Relaxed structures from a DFT study of Ge on Ga's site in GaP (F-43m)

They can include metastable forms and reference structures, such as a clean host or a free molecule. Learned potentials proposed many of the starting structures, and made any amorphous part.

A periodic cell (Ga26GeP27, charge +1), relaxed in r2SCAN:
54
Lattice="-8.178 0 8.178 0 8.178 8.178 -8.178 8.178 0" pbc="T T T"
Ga -2.739 2.741 0.024
Ga -5.442 5.444 0.029
Ga -2.733 0.027 2.735
Ga -5.447 2.725 2.73
Ga -0.024 2.741 2.738
Ga -8.148 5.443 2.737
Ga -2.728 5.445 2.73
Ga -5.438 8.151 2.74
P -4.087 4.083 4.09
P -6.812 6.814 4.102
P -9.535 9.538 4.099
Ga -5.444 0.027 5.444
Ga -8.153 2.741 5.439
Ga -0.028 5.445 5.442
Ga -2.741 8.152 5.437
Ga -2.728 2.725 5.45
Ga -5.447 5.445 5.45
Ga -10.902 5.464 5.455
Ga -8.176 8.179 5.462
Ga -5.459 10.905 5.458
P -6.818 4.096 6.819
P -9.54 6.816 6.816
P -4.098 6.816 6.816
P -12.258 9.538 6.82
P -6.814 9.541 6.817
P -9.539 12.255 6.816
Ge -8.178 0.009 8.177
Ga -5.44 2.74 8.154
Ga -2.734 5.444 8.15
Ga -8.178 5.464 8.178
Ga -10.895 8.179 8.179
Ga -5.461 8.18 8.177
Ga -8.178 10.897 8.179
P -9.537 4.097 9.538
P -12.255 6.814 9.543
P -6.815 6.817 9.541
P -14.99 9.538 9.544
P -9.54 9.54 9.541
P -4.095 9.538 9.537
P -12.264 12.272 9.547
P -6.813 12.254 9.543
P -9.534 14.994 9.537
Ga -5.455 5.463 10.901
Ga -8.18 8.179 10.895
Ga -10.898 10.905 10.896
P -9.541 6.815 12.257
P -6.819 9.537 12.259
P -12.267 9.554 12.266
P -14.986 12.272 12.27
P -9.548 12.272 12.265
P -12.266 14.993 12.267
P -9.543 9.54 14.99
P -12.269 12.272 14.987
P -14.997 14.995 15

A periodic cell (Ga26GeP27, charge -1), relaxed in r2SCAN:
54
Lattice="-8.178 0 8.178 0 8.178 8.178 -8.178 8.178 0" pbc="T T T"
Ga -2.648 2.65 0.02
Ge -7.883 7.844 0.295
P -4.113 4.14 4.065
P -6.839 6.858 4.064
P -9.577 9.577 4.081
Ga -2.734 2.792 5.44
Ga -5.477 5.501 5.433
Ga -8.205 8.214 5.436
Ga -8.159 2.651 5.529
Ga -10.896 5.439 5.46
Ga -2.645 8.169 5.533
P -6.809 4.111 6.811
P -9.544 6.834 6.812
P -4.102 6.821 6.829
P -12.271 9.581 6.777
P -6.832 9.556 6.817
P -9.549 12.333 6.81
Ga -5.436 2.77 8.172
Ga -8.181 5.465 8.174
Ga -2.772 5.46 8.22
Ga -10.919 8.216 8.151
Ga -5.464 8.194 8.183
Ga -8.196 10.945 8.161
P -9.542 4.109 9.548
P -6.812 6.814 9.546
P -12.287 6.857 9.516
P -9.539 9.556 9.527
P -4.122 9.573 9.55
P -6.854 12.351 9.502
P -14.933 9.677 9.592
P -12.262 12.25 9.562
P -9.742 14.977 9.666
Ga -8.18 2.764 10.916
Ga -10.92 5.498 10.879
Ga -13.613 8.239 10.918
Ga -8.173 8.194 10.895
Ga -2.819 8.202 10.947
Ga -10.888 10.905 10.929
Ga -5.494 10.982 10.862
Ga -13.626 13.628 10.911
Ga -8.245 13.656 10.92
P -6.805 9.573 12.236
P -9.526 6.819 12.256
P -12.205 9.53 12.328
P -14.974 12.247 12.276
P -9.521 12.222 12.329
P -12.262 14.978 12.273
Ga -5.408 8.204 13.54
Ga -8.137 5.461 13.59
Ga -13.604 10.902 13.648
P -14.864 14.98 14.799
P -12.204 12.221 15.013
P -9.372 9.378 15.163
Ga -13.61 13.653 16.29

A periodic cell (Ga26GeP27, atomic moments summing to 0.5 μB), relaxed in r2SCAN:
54
Lattice="-8.178 0 8.178 0 8.178 8.178 -8.178 8.178 0" pbc="T T T"
Ga -2.717 2.716 0.023
Ga -5.46 2.75 2.718
Ga -0.019 2.729 2.725
Ga -5.453 8.174 2.723
Ga -2.765 0.009 2.761
P -4.089 4.101 4.088
P -6.823 6.821 4.087
P -9.549 9.547 4.096
Ga -5.417 0.009 5.413
Ga -5.455 5.463 5.448
Ga -8.156 2.716 5.462
Ga -2.72 2.748 5.456
Ga -8.183 8.186 5.454
Ga -2.717 8.166 5.462
Ga -5.452 10.901 5.455
P -6.815 4.101 6.815
P -9.544 6.816 6.811
P -4.094 6.818 6.821
P -12.258 9.548 6.806
P -6.819 9.544 6.819
P -9.535 12.29 6.821
Ga -5.451 2.73 8.158
Ga -13.617 5.453 8.164
Ga -8.179 5.465 8.177
Ga -2.745 5.451 8.188
Ga -10.901 8.187 8.172
Ga -5.457 8.185 8.182
Ga -8.179 10.915 8.177
Ge -8.155 16.276 8.202
P -9.54 4.101 9.541
P -12.267 6.821 9.532
P -6.813 6.815 9.544
P -9.537 9.545 9.537
P -4.101 9.548 9.55
P -14.993 9.561 9.536
P -12.272 12.253 9.543
P -6.823 12.292 9.533
P -9.62 14.994 9.605
Ga -10.908 5.462 10.901
Ga -8.174 8.186 10.9
Ga -10.901 10.901 10.905
Ga -13.633 13.623 10.902
Ga -8.193 13.632 10.914
P -9.535 6.817 12.262
P -12.261 9.533 12.273
P -6.806 9.548 12.256
P -9.535 12.248 12.278
P -14.993 12.253 12.263
P -12.267 14.972 12.267
Ga -8.169 5.453 13.614
Ga -10.902 13.62 13.631
P -14.926 14.995 14.918
P -9.517 9.528 15.019
P -12.255 12.249 14.997

A periodic cell (Ga26GeP27, charge -1), relaxed in r2SCAN:
54
Lattice="-8.178 0 8.178 0 8.178 8.178 -8.178 8.178 0" pbc="T T T"
Ga -5.437 2.755 2.742
Ga -8.176 5.463 2.748
Ga -10.9 8.21 2.792
P -4.069 4.114 4.11
P -6.805 6.838 4.085
P -9.51 9.58 4.099
Ga -8.145 2.748 5.473
Ga -10.895 5.445 5.463
Ga -5.449 5.483 5.466
Ga -13.565 8.21 5.459
Ga -8.176 8.187 5.453
Ga -10.88 10.922 5.477
P -6.784 4.096 6.836
P -9.53 6.814 6.824
P -4.083 6.835 6.831
P -12.256 9.579 6.847
P -6.805 9.552 6.821
P -9.528 12.294 6.83
Ge -0.691 7.444 7.49
Ga -10.886 2.751 8.214
Ga -8.169 5.449 8.188
Ga -13.606 5.465 8.182
Ga -10.903 8.185 8.18
Ga -5.446 8.191 8.192
Ga -8.178 10.913 8.179
Ga -10.94 13.612 8.218
Ga -13.708 10.834 8.257
P -15.144 9.404 9.39
P -12.305 12.232 9.542
P -6.81 12.282 9.545
P -9.52 4.098 9.574
P -12.27 6.84 9.553
P -6.801 6.818 9.556
P -9.537 9.551 9.552
P -4.078 9.552 9.567
P -9.623 14.964 9.645
Ga -13.712 8.257 10.823
Ga -16.277 10.836 10.828
Ga -10.891 5.484 10.91
Ga -8.164 8.192 10.911
Ga -10.918 10.913 10.911
Ga -13.619 13.617 10.916
P -12.3 9.541 12.234
P -14.992 12.234 12.232
P -9.524 6.836 12.274
P -6.789 9.551 12.28
P -9.529 12.252 12.278
P -12.251 14.998 12.284
Ga -10.929 8.228 13.605
Ga -13.623 10.913 13.617
Ga -16.317 13.614 13.598
P -14.89 14.965 14.916
P -9.561 9.605 14.978
P -12.256 12.253 15.006

A periodic cell (Ga26GeP27, charge -1), relaxed in r2SCAN:
54
Lattice="-8.178 0 8.178 0 8.178 8.178 -8.178 8.178 0" pbc="T T T"
Ga -5.448 2.814 2.732
Ga -8.177 10.869 2.697
Ga -8.223 5.485 2.763
Ga -10.963 8.221 2.831
P -4.059 4.152 4.112
P -6.819 6.834 4.109
P -9.543 9.584 4.13
Ga -13.517 8.225 5.391
Ga -8.157 2.731 5.482
Ga -2.679 2.816 5.496
Ga -10.896 5.453 5.46
Ga -5.436 5.499 5.48
Ga -8.17 8.211 5.473
P -6.798 4.113 6.827
P -9.528 6.827 6.822
P -12.222 9.588 6.814
P -6.804 9.573 6.845
P -4.068 6.85 6.852
P -9.498 12.373 6.854
Ga -13.575 5.48 8.127
Ge -8.227 16.107 8.115
Ga -10.869 2.728 8.201
Ga -8.158 5.478 8.192
Ga -10.876 8.214 8.179
Ga -5.431 8.222 8.214
Ga -13.658 10.873 8.177
Ga -8.153 10.972 8.198
Ga -10.918 13.665 8.263
P -12.24 6.838 9.533
P -15.049 9.482 9.479
P -9.507 9.575 9.548
P -6.802 12.367 9.544
P -9.52 4.113 9.555
P -6.794 6.838 9.561
P -4.086 9.593 9.588
P -12.288 12.242 9.551
P -9.707 15.013 9.747
Ga -10.87 5.5 10.913
Ga -13.648 8.183 10.882
Ga -8.139 8.223 10.923
Ga -10.897 10.914 10.915
Ga -13.616 13.632 10.916
P -14.982 12.241 12.242
P -9.499 6.848 12.285
P -12.268 9.534 12.262
P -6.766 9.591 12.273
P -9.526 12.251 12.294
P -12.253 14.985 12.278
Ga -13.617 10.913 13.633
Ga -16.265 13.666 13.615
Ga -10.88 8.206 13.65
P -14.767 15.005 14.822
P -9.518 9.573 15.016
P -12.233 12.243 15.005

A periodic cell (Ga63GeP64, charge +1), relaxed in r2SCAN:
128
Lattice="-10.904 0 10.904 0 10.904 10.904 -10.904 10.904 0" pbc="T T T"
Ge 0 0.001 0
Ga -2.739 2.738 0.025
Ga -5.453 5.452 0.009
Ga -8.166 8.165 0.025
Ga -2.738 0.024 2.738
Ga -5.457 2.731 2.732
Ga -0.025 2.738 2.739
Ga -8.173 5.447 2.731
Ga -2.731 5.457 2.731
Ga -10.879 8.165 2.738
Ga -5.447 8.172 2.731
Ga -8.165 10.877 2.739
P -4.089 4.088 4.089
P -6.814 6.813 4.089
P -9.541 9.541 4.099
P -12.266 12.265 4.098
Ga -8.172 2.731 5.447
Ga -2.731 8.172 5.447
Ga -5.452 0.007 5.452
Ga -2.731 2.73 5.457
Ga -10.895 5.452 5.451
Ga -5.452 5.451 5.452
Ga -0.008 5.452 5.452
Ga -13.629 8.18 5.456
Ga -8.173 8.172 5.456
Ga -10.904 10.904 5.466
Ga -5.452 10.893 5.452
Ga -8.179 13.63 5.456
P -6.814 4.088 6.815
P -9.541 6.817 6.818
P -4.089 6.814 6.814
P -12.268 9.539 6.818
P -6.818 9.54 6.818
P -14.99 12.265 6.818
P -9.539 12.268 6.817
P -12.266 14.989 6.818
Ga -8.166 0.024 8.166
Ga -10.879 2.738 8.165
Ga -5.447 2.731 8.172
Ga -2.731 5.447 8.173
Ga -13.629 5.456 8.179
Ga -8.172 5.457 8.172
Ga -16.352 8.18 8.179
Ga -10.903 8.181 8.18
Ga -5.457 8.172 8.173
Ga -0.025 8.165 8.165
Ga -13.627 10.905 8.18
Ga -8.181 10.903 8.181
Ga -2.739 10.877 8.164
Ga -10.905 13.627 8.181
Ga -5.456 13.629 8.179
Ga -8.179 16.352 8.179
P -9.542 4.098 9.542
P -12.269 6.817 9.539
P -6.817 6.816 9.541
P -14.99 9.538 9.54
P -9.541 9.541 9.541
P -4.099 9.541 9.541
P -17.709 12.266 9.542
P -12.266 12.265 9.542
P -6.817 12.268 9.539
P -14.99 14.989 9.541
P -9.539 14.99 9.539
P -12.267 17.709 9.541
Ga -8.165 2.738 10.879
Ga -10.904 5.466 10.904
Ga -5.452 5.452 10.896
Ga -13.628 8.181 10.905
Ga -8.18 8.181 10.902
Ga -2.738 8.165 10.879
Ga -16.342 10.904 10.904
Ga -10.904 10.904 10.904
Ga -5.466 10.904 10.904
Ga -13.627 13.627 10.903
Ga -8.181 13.628 10.905
Ga -10.904 16.343 10.904
P -12.266 4.098 12.266
P -14.99 6.816 12.267
P -9.539 6.817 12.269
P -17.709 9.541 12.266
P -12.266 9.541 12.267
P -6.818 9.539 12.268
P -20.447 12.262 12.265
P -14.991 12.268 12.269
P -9.542 12.266 12.266
P -4.098 12.266 12.266
P -17.721 14.989 12.27
P -12.269 14.99 12.269
P -6.818 14.989 12.267
P -14.989 17.722 12.27
P -9.541 17.709 12.266
P -12.262 20.447 12.263
Ga -8.179 5.456 13.629
Ga -10.905 8.181 13.627
Ga -5.456 8.18 13.629
Ga -13.627 10.903 13.627
Ga -8.181 10.905 13.627
Ga -16.352 13.63 13.629
Ga -10.903 13.627 13.627
Ga -13.629 16.352 13.628
P -12.266 6.816 14.99
P -14.99 9.54 14.99
P -9.54 9.539 14.99
P -17.722 12.27 14.99
P -12.269 12.268 14.991
P -6.817 12.265 14.991
P -20.442 14.989 14.99
P -14.994 14.994 14.994
P -9.541 14.989 14.99
P -17.718 17.718 14.993
P -12.27 17.722 14.989
P -14.989 20.441 14.989
Ga -10.904 10.904 16.342
Ga -8.179 8.18 16.352
Ga -13.629 13.63 16.352
Ga -16.356 16.357 16.356
P -12.266 9.541 17.709
P -14.99 12.269 17.721
P -9.541 12.266 17.709
P -17.718 14.994 17.718
P -12.27 14.99 17.721
P -20.441 17.721 17.722
P -14.993 17.718 17.718
P -17.722 20.442 17.722
P -12.265 12.262 20.447
P -14.99 14.99 20.442
P -17.722 17.722 20.442
P -20.449 20.447 20.449

A periodic cell (Ga63GeP64, charge -1), relaxed in r2SCAN:
128
Lattice="-10.904 0 10.904 0 10.904 10.904 -10.904 10.904 0" pbc="T T T"
Ga -2.692 2.689 0.008
Ge -10.809 10.745 0.097
Ga -2.728 5.455 2.725
P -4.092 4.091 4.088
P -6.821 6.822 4.081
P -9.558 9.548 4.065
P -12.278 12.273 4.082
Ga -5.455 5.455 5.448
Ga -8.193 8.188 5.435
Ga -10.912 10.908 5.442
Ga -2.728 2.727 5.453
Ga -16.349 10.891 5.458
Ga -5.444 10.903 5.459
Ga -10.895 16.343 5.455
P -6.815 4.091 6.811
P -9.543 6.816 6.81
P -4.092 6.818 6.812
P -12.268 9.541 6.813
P -6.821 9.538 6.809
P -14.994 12.273 6.812
P -9.543 12.264 6.812
P -12.274 14.996 6.816
Ga -10.894 2.69 8.211
Ga -5.447 2.728 8.175
Ga -8.178 5.455 8.175
Ga -2.723 5.461 8.18
Ga -10.905 8.177 8.176
Ga -5.455 8.18 8.177
Ga -13.635 10.907 8.172
Ga -8.178 10.904 8.178
Ga -2.693 10.899 8.211
Ga -10.905 13.634 8.172
Ga -8.174 16.35 8.175
P -9.536 4.093 9.538
P -12.266 6.811 9.541
P -6.808 6.807 9.541
P -14.993 9.541 9.539
P -9.539 9.536 9.544
P -4.092 9.536 9.543
P -17.722 12.274 9.528
P -12.27 12.27 9.536
P -6.811 12.263 9.544
P -14.99 14.997 9.533
P -9.544 14.993 9.543
P -12.268 17.742 9.539
Ga -8.165 2.748 10.904
Ga -10.901 5.449 10.906
Ga -13.631 8.178 10.902
Ga -8.17 8.172 10.904
Ga -2.765 8.16 10.926
Ga -16.364 10.909 10.895
Ga -10.906 10.906 10.901
Ga -5.446 10.901 10.91
Ga -13.634 13.634 10.902
Ga -8.178 13.63 10.905
Ga -16.351 16.343 10.913
Ga -5.438 16.336 10.897
Ga -10.907 16.372 10.9
P -12.269 4.091 12.27
P -14.996 6.815 12.264
P -9.536 6.812 12.271
P -17.738 9.547 12.25
P -12.263 9.536 12.269
P -6.811 9.537 12.272
P -14.995 12.265 12.264
P -9.539 12.262 12.269
P -4.094 12.271 12.276
P -20.397 12.375 12.306
P -17.712 14.995 12.267
P -12.264 14.994 12.263
P -6.823 15 12.268
P -15.007 17.696 12.27
P -9.555 17.76 12.25
P -12.447 20.381 12.384
Ga -10.901 2.743 13.636
Ga -16.369 8.187 13.615
Ga -10.903 8.172 13.637
Ga -19.091 10.928 13.618
Ga -13.629 10.904 13.629
Ga -8.17 10.905 13.637
Ga -16.358 13.628 13.632
Ga -10.903 13.63 13.63
Ga -5.46 13.633 13.63
Ga -19.079 16.348 13.633
Ga -13.632 16.351 13.633
Ga -8.195 16.38 13.611
Ga -16.347 19.08 13.633
Ga -10.959 19.082 13.637
Ga -2.783 10.9 13.673
P -12.266 6.807 15
P -14.996 9.539 14.988
P -9.535 9.537 14.996
P -17.712 12.259 14.999
P -12.263 12.263 14.996
P -6.808 12.268 14.999
P -20.446 14.993 14.998
P -14.989 14.983 14.999
P -9.538 15 14.984
P -17.718 17.718 14.993
P -12.271 17.697 15.011
P -15.012 20.44 15.019
Ga -8.176 13.634 16.347
Ga -13.629 8.18 16.354
Ga -10.896 10.902 16.361
Ga -19.079 13.628 16.353
Ga -13.626 13.625 16.368
Ga -10.909 16.338 16.367
Ga -16.354 16.354 16.357
Ga -19.078 19.08 16.364
Ga -13.633 19.078 16.356
P -12.263 9.537 17.717
P -14.973 12.252 17.738
P -9.53 12.271 17.713
P -17.711 14.983 17.722
P -12.254 14.967 17.744
P -20.442 17.697 17.706
P -14.985 17.709 17.725
P -17.693 20.44 17.699
Ga -8.134 10.901 19.025
Ga -21.783 19.068 19.046
Ga -16.343 13.624 19.085
Ga -13.626 16.34 19.085
Ga -16.353 19.078 19.077
P -20.324 20.384 20.273
P -17.697 17.696 20.438
P -12.208 12.217 20.502
P -14.966 14.966 20.455
Ga -19.068 19.079 21.753

A periodic cell (Ga63GeP64, atomic moments summing to 0.5 μB), relaxed in r2SCAN:
128
Lattice="-10.904 0 10.904 0 10.904 10.904 -10.904 10.904 0" pbc="T T T"
Ga -2.726 2.724 0.015
Ga -5.452 5.449 0.003
Ga -5.455 2.726 2.73
Ga -0.012 2.733 2.732
Ga -2.727 5.454 2.727
Ga -5.454 8.179 2.725
Ga -8.178 10.897 2.726
Ga -2.766 0.004 2.764
P -4.089 4.091 4.089
P -6.817 6.816 4.087
P -9.546 9.541 4.088
P -12.27 12.265 4.092
Ga -8.173 2.726 5.449
Ga -2.73 2.726 5.454
Ga -10.901 5.449 5.452
Ga -5.453 5.454 5.451
Ga -13.63 8.18 5.452
Ga -8.179 8.179 5.451
Ga -2.726 8.177 5.452
Ga -10.905 10.905 5.455
Ga -5.452 10.897 5.452
Ga -10.904 16.352 5.454
P -6.815 4.091 6.815
P -9.539 6.815 6.815
P -4.088 6.815 6.816
P -12.266 9.54 6.818
P -6.816 9.539 6.817
P -14.994 12.267 6.814
P -9.54 12.269 6.815
P -12.271 14.993 6.816
Ga -8.141 0.004 8.138
Ga -10.889 2.723 8.178
Ga -5.45 2.726 8.175
Ga -8.177 5.454 8.178
Ga -2.725 5.454 8.18
Ga -16.356 8.18 8.177
Ga -10.903 8.176 8.179
Ga -5.451 8.177 8.178
Ga -13.631 10.907 8.177
Ga -8.178 10.906 8.178
Ga -2.723 10.893 8.181
Ga -10.906 13.631 8.177
Ga -8.181 16.356 8.18
P -9.541 4.092 9.542
P -12.271 6.811 9.537
P -6.813 6.814 9.541
P -14.99 9.54 9.541
P -9.54 9.54 9.54
P -4.09 9.54 9.544
P -17.716 12.265 9.538
P -12.266 12.267 9.541
P -6.814 12.269 9.539
P -14.992 14.992 9.538
P -9.543 14.992 9.542
P -12.265 17.729 9.543
Ga -8.171 2.734 10.892
Ga -10.904 5.458 10.903
Ga -13.629 8.177 10.905
Ga -8.179 8.176 10.903
Ga -2.743 8.169 10.91
Ga -16.352 10.905 10.903
Ga -10.904 10.903 10.904
Ga -5.456 10.905 10.905
Ga -13.63 13.631 10.902
Ga -8.178 13.63 10.905
Ga -16.354 16.352 10.905
Ga -10.905 16.359 10.903
Ge -10.89 21.759 10.918
P -12.266 4.092 12.267
P -14.993 6.815 12.269
P -9.538 6.811 12.27
P -17.72 9.541 12.263
P -12.268 9.54 12.269
P -6.817 9.54 12.266
P -20.432 12.299 12.278
P -14.993 12.269 12.268
P -9.542 12.267 12.267
P -4.094 12.265 12.271
P -17.719 14.99 12.266
P -12.265 14.992 12.265
P -6.817 14.992 12.27
P -14.998 17.712 12.27
P -9.544 17.729 12.263
P -12.347 20.423 12.334
Ga -10.905 8.176 13.63
Ga -5.452 8.18 13.63
Ga -13.63 10.906 13.63
Ga -8.178 10.905 13.63
Ga -16.358 13.631 13.63
Ga -10.903 13.63 13.63
Ga -19.079 16.352 13.633
Ga -13.628 16.355 13.628
Ga -8.181 16.359 13.627
Ga -10.912 19.077 13.64
P -12.267 6.813 14.995
P -14.991 9.538 14.991
P -9.542 9.54 14.992
P -17.721 12.264 14.992
P -12.269 12.269 14.994
P -6.813 12.265 14.994
P -20.446 14.99 14.992
P -14.99 14.991 14.992
P -9.537 14.992 14.992
P -17.717 17.718 14.995
P -12.268 17.714 14.997
P -15.006 20.441 15.007
Ga -8.178 8.18 16.356
Ga -10.904 10.905 16.353
Ga -19.082 13.631 16.354
Ga -13.63 13.631 16.36
Ga -16.355 16.353 16.357
Ga -16.355 21.799 16.357
P -12.264 9.539 17.718
P -14.988 12.262 17.724
P -9.536 12.265 17.714
P -17.72 14.991 17.722
P -12.263 14.987 17.723
P -20.443 17.713 17.714
P -14.993 17.718 17.719
P -17.705 20.441 17.706
Ga -10.898 8.171 19.067
Ga -16.352 13.631 19.082
Ga -13.633 16.35 19.079
P -12.264 12.274 20.45
P -14.989 14.987 20.449
P -17.714 17.713 20.443
P -20.376 20.424 20.368
Ga -19.071 19.076 21.8

A periodic cell (Ga26GeP27, charge +1), relaxed in HSE06:
54
Lattice="-8.178 0 8.178 0 8.178 8.178 -8.178 8.178 0" pbc="T T T"
Ga -2.739 2.741 0.024
Ga -5.442 5.444 0.029
Ga -2.733 0.027 2.735
Ga -5.447 2.725 2.73
Ga -0.024 2.741 2.738
Ga -8.148 5.443 2.737
Ga -2.728 5.445 2.73
Ga -5.438 8.151 2.74
P -4.087 4.083 4.09
P -6.812 6.814 4.102
P -9.535 9.538 4.099
Ga -5.444 0.027 5.444
Ga -8.153 2.741 5.439
Ga -0.028 5.445 5.442
Ga -2.741 8.152 5.437
Ga -2.728 2.725 5.45
Ga -5.447 5.445 5.45
Ga -10.902 5.464 5.455
Ga -8.176 8.179 5.462
Ga -5.459 10.905 5.458
P -6.818 4.096 6.819
P -9.54 6.816 6.816
P -4.098 6.816 6.816
P -12.258 9.538 6.82
P -6.814 9.541 6.817
P -9.539 12.255 6.816
Ge -8.178 0.009 8.177
Ga -5.44 2.74 8.154
Ga -2.734 5.444 8.15
Ga -8.178 5.464 8.178
Ga -10.895 8.179 8.179
Ga -5.461 8.18 8.177
Ga -8.178 10.897 8.179
P -9.537 4.097 9.538
P -12.255 6.814 9.543
P -6.815 6.817 9.541
P -14.99 9.538 9.544
P -9.54 9.54 9.541
P -4.095 9.538 9.537
P -12.264 12.272 9.547
P -6.813 12.254 9.543
P -9.534 14.994 9.537
Ga -5.455 5.463 10.901
Ga -8.18 8.179 10.895
Ga -10.898 10.905 10.896
P -9.541 6.815 12.257
P -6.819 9.537 12.259
P -12.267 9.554 12.266
P -14.986 12.272 12.27
P -9.548 12.272 12.265
P -12.266 14.993 12.267
P -9.543 9.54 14.99
P -12.269 12.272 14.987
P -14.997 14.995 15

A periodic cell (Ga26GeP27, charge -1), relaxed in HSE06:
54
Lattice="-8.178 0 8.178 0 8.178 8.178 -8.178 8.178 0" pbc="T T T"
Ga -2.638 2.643 0.016
Ge -7.896 7.847 0.282
Ga -5.493 2.807 2.686
P -4.104 4.128 4.074
P -6.843 6.856 4.057
P -9.57 9.573 4.081
Ga -5.477 5.497 5.427
Ga -8.198 8.212 5.439
Ga -8.164 2.644 5.539
Ga -2.723 2.78 5.452
Ga -2.639 8.181 5.541
P -6.812 4.114 6.807
P -9.547 6.834 6.809
P -4.103 6.825 6.819
P -12.27 9.576 6.785
P -6.827 9.561 6.817
P -9.542 12.334 6.816
Ga -5.441 2.769 8.172
Ga -8.181 5.47 8.174
Ga -2.773 5.464 8.214
Ga -10.915 8.213 8.159
Ga -5.46 8.197 8.181
Ga -8.189 10.947 8.168
P -9.546 4.114 9.544
P -6.811 6.82 9.546
P -12.294 6.854 9.514
P -9.539 9.562 9.531
P -4.122 9.58 9.549
P -6.851 12.363 9.504
P -14.942 9.672 9.583
P -12.261 12.248 9.557
P -9.752 14.982 9.668
Ga -8.181 2.765 10.911
Ga -10.926 5.495 10.881
Ga -13.62 8.238 10.912
Ga -8.175 8.198 10.898
Ga -10.891 10.906 10.935
Ga -13.628 13.622 10.908
Ga -8.255 13.659 10.916
Ga -2.823 8.204 10.95
P -6.807 9.581 12.237
P -9.535 6.825 12.256
P -12.207 9.521 12.327
P -14.979 12.247 12.276
P -9.511 12.217 12.331
P -12.264 14.97 12.272
Ga -5.404 8.207 13.536
Ga -8.14 5.466 13.59
Ga -13.599 10.904 13.644
Ga -10.897 13.608 13.636
P -14.861 14.987 14.791
P -12.201 12.214 15.022
P -9.357 9.366 15.178
Ga -13.613 13.655 16.281

A periodic cell (Ga26GeP27, net moment 1 μB), relaxed in HSE06:
54
Lattice="-8.178 0 8.178 0 8.178 8.178 -8.178 8.178 0" pbc="T T T"
Ga -2.716 2.715 0.02
Ga -5.459 2.747 2.717
Ga -0.018 2.727 2.726
Ga -8.193 5.46 2.733
Ga -5.457 8.17 2.719
Ga -2.769 0.009 2.761
P -4.092 4.102 4.088
P -6.823 6.82 4.09
P -9.55 9.545 4.097
Ga -5.416 0.01 5.41
Ga -8.159 2.711 5.463
Ga -2.721 2.748 5.455
Ga -5.456 5.46 5.452
Ga -8.183 8.187 5.456
Ga -2.711 8.166 5.466
P -6.817 4.096 6.816
P -9.546 6.814 6.81
P -4.093 6.819 6.819
P -12.257 9.547 6.805
P -6.815 9.55 6.814
P -9.537 12.292 6.82
Ga -5.451 2.727 8.159
Ga -13.62 5.457 8.164
Ga -8.178 5.465 8.175
Ga -2.745 5.454 8.19
Ga -10.899 8.188 8.172
Ga -5.459 8.185 8.18
Ga -8.18 10.916 8.176
Ge -8.15 16.262 8.204
P -9.537 4.098 9.537
P -12.263 6.82 9.532
P -6.812 6.815 9.546
P -4.101 9.546 9.545
P -14.999 9.559 9.532
P -9.541 9.551 9.541
P -12.271 12.252 9.542
P -6.822 12.291 9.533
P -9.632 14.994 9.615
Ga -10.905 5.458 10.9
Ga -8.176 8.188 10.899
Ga -10.904 10.903 10.912
Ga -13.63 13.624 10.904
P -9.535 6.817 12.261
P -12.262 9.523 12.272
P -6.808 9.549 12.255
P -14.993 12.253 12.263
P -9.528 12.251 12.277
P -12.266 14.976 12.268
Ga -8.166 5.455 13.614
Ga -13.623 10.903 13.629
Ga -10.902 13.618 13.629
P -14.915 14.994 14.906
P -9.508 9.52 15.03
P -12.256 12.252 15.002

A periodic cell (Ga26GeP27, charge +1), relaxed in DD-RSH-CAM:
54
Lattice="-8.178 0 8.178 0 8.178 8.178 -8.178 8.178 0" pbc="T T T"
Ga -2.737 2.739 0.023
Ga -5.444 5.445 0.028
Ga -2.731 0.024 2.732
Ga -5.448 2.725 2.729
Ga -0.023 2.738 2.737
Ga -8.15 5.445 2.735
Ga -2.728 5.445 2.729
Ga -5.44 8.152 2.739
P -4.087 4.085 4.091
P -6.812 6.815 4.099
P -9.537 9.538 4.096
Ga -5.446 0.025 5.446
Ga -8.155 2.739 5.441
Ga -0.026 5.445 5.444
Ga -2.738 8.153 5.439
Ga -2.728 2.725 5.451
Ga -5.448 5.446 5.45
Ga -10.902 5.462 5.454
Ga -8.176 8.178 5.46
Ga -5.458 10.905 5.457
P -6.816 4.094 6.817
P -9.54 6.817 6.816
P -4.095 6.815 6.815
P -12.261 9.539 6.819
P -6.814 9.542 6.816
P -9.54 12.259 6.817
Ge -8.178 0.009 8.177
Ga -5.442 2.737 8.155
Ga -2.733 5.446 8.152
Ga -8.178 5.461 8.178
Ga -10.896 8.179 8.18
Ga -5.458 8.179 8.177
Ga -8.177 10.898 8.178
P -9.538 4.094 9.539
P -12.258 6.815 9.543
P -6.815 6.817 9.541
P -14.997 9.531 9.537
P -9.54 9.542 9.541
P -4.093 9.539 9.539
P -12.264 12.272 9.545
P -6.814 12.258 9.543
P -9.524 15.003 9.528
Ga -5.454 5.461 10.901
Ga -8.179 8.179 10.896
Ga -10.899 10.905 10.898
P -9.541 6.815 12.259
P -6.817 9.539 12.261
P -12.267 9.551 12.267
P -14.988 12.272 12.269
P -9.546 12.272 12.264
P -12.266 14.995 12.268
P -9.536 9.534 14.998
P -12.269 12.273 14.988
P -15.006 15.003 15.008
